Computed properties of Ta3NiSi4 (Pm)

Ta3NiSi4 was derived from Ti3PtSi4 (Pm; itself made from TiSi by substitution) by replacing Ti by Ta, then replacing Pt by Ni.

How was it computed?
Structure relaxed by PBEsol in a DFT program. Relaxed separately: the machine-learned potential MACE-MPA-0 and r2SCAN.

Computing times, on virtual CPUs of a shared Intel Xeon (Granite Rapids) server
Method | k-points | One run
PBEsol | 8×10×6 | 2.9 min on 1 CPU
r2SCAN | 8×10×6 | 3.2 min on 2 CPUs
MACE-MPA-0 | n/a | under 1 s on 1 CPU
One run is the wall time to compute the 8-atom cell from scratch, at fixed geometry with those k-points, plus any analysis of its bands, orbitals and charges, which differs between methods.

The density of states is a broadened average over interpolated bands, and can be 20% or more from the value at the Fermi level itself. The properties listed below are for a state with no moment on Ni.

Where are the atoms?
The crystal is monoclinic (Pm). Its primitive cell in JSON:
{"lattice_angstrom": [[4.8913, 0.0, -0.0806], [0.0, 3.7407, 0.0], [-1.0279, 0.0, 6.3047]], "species": ["Si", "Si", "Si", "Si", "Ta", "Ta", "Ta", "Ni"], "fractional": [[0.9218, 0.5, 0.4687], [0.2207, 0.0, 0.5513], [0.2837, 0.0, 0.9899], [0.5721, 0.5, 0.9205], [0.3901, 0.5, 0.3006], [0.7278, 0.0, 0.6741], [0.8424, 0.0, 0.1775], [0.0413, 0.5, 0.9175]]}

What does the calculation predict?
Property | Method and value
Formation energy (eV/atom) | PBEsol gives −0.407, MACE-MPA-0 gives −0.370, r2SCAN gives −0.340
Volume per atom (Å³) | PBEsol gives 14.38, MACE-MPA-0 gives 14.48, r2SCAN gives 14.54
Bulk modulus (GPa) | MACE-MPA-0 gives 201
Density of states at E_F (states/eV per atom) | PBEsol gives 0.44, r2SCAN gives 0.41

It has no band gap in PBEsol, and the states at the Fermi level are mainly Ta d.

What is known of its stability?
At 0 K, MACE-MPA-0 finds it unstable, with imaginary vibration in a supercell of 64 atoms (down to 47i cm⁻¹).